Relaxed structures: SnPtSe4

In SnPtSe4, one Sn atom in 4 was replaced by Ga, Sb or Bi. All runs used one cell of 24 atoms, in which the atoms and the lattice relaxed.

SnPtSe4 (P-3m1), relaxed in rVV10:
{"group": "P-3m1", "cell": {"a": 3.883, "c": 11.115}, "sites": [["Pt", "1b", 0, 0, 0.5], ["Se", "2d", "1/3", "2/3", 0.1469], ["Se", "2d", "1/3", "2/3", 0.6157], ["Sn", "1a", 0, 0, 0]]}

Ga substituting for Sn in SnPtSe4 (P-3m1), 1 in 4, relaxed in rVV10:
{"group": "P-3m1", "cell": {"a": 7.744, "c": 10.869}, "sites": [["Ga", "1a", 0, 0, 0], ["Pt", "1b", 0, 0, 0.5], ["Pt", "3f", 0, 0.5, 0.5], ["Se", "2d", "1/3", "2/3", 0.3807], ["Se", "2d", "1/3", "2/3", 0.8496], ["Se", "6i", 0.1617, 0.3234, 0.1445], ["Se", "6i", 0.1666, 0.3332, 0.6183], ["Sn", "3e", 0, 0.5, 0]]}

Sb substituting for Sn in SnPtSe4 (P-3m1), 1 in 4, relaxed in rVV10:
{"group": "P-3m1", "cell": {"a": 7.785, "c": 11.086}, "sites": [["Pt", "1b", 0, 0, 0.5], ["Pt", "3f", 0, 0.5, 0.5], ["Sb", "1a", 0, 0, 0], ["Se", "2d", "1/3", "2/3", 0.3843], ["Se", "2d", "1/3", "2/3", 0.8532], ["Se", "6i", 0.1668, 0.3336, 0.6155], ["Se", "6i", 0.1705, 0.341, 0.15], ["Sn", "3e", 0, 0.5, 0]]}

Bi substituting for Sn in SnPtSe4 (P-3m1), 1 in 4, relaxed in rVV10:
{"group": "P-3m1", "cell": {"a": 7.836, "c": 10.97}, "sites": [["Bi", "1a", 0, 0, 0], ["Pt", "1b", 0, 0, 0.5], ["Pt", "3f", 0, 0.5, 0.5], ["Se", "2d", "1/3", "2/3", 0.3854], ["Se", "2d", "1/3", "2/3", 0.8517], ["Se", "6i", 0.1667, 0.3334, 0.6156], ["Se", "6i", 0.1744, 0.3489, 0.1534], ["Sn", "3e", 0, 0.5, 0]]}
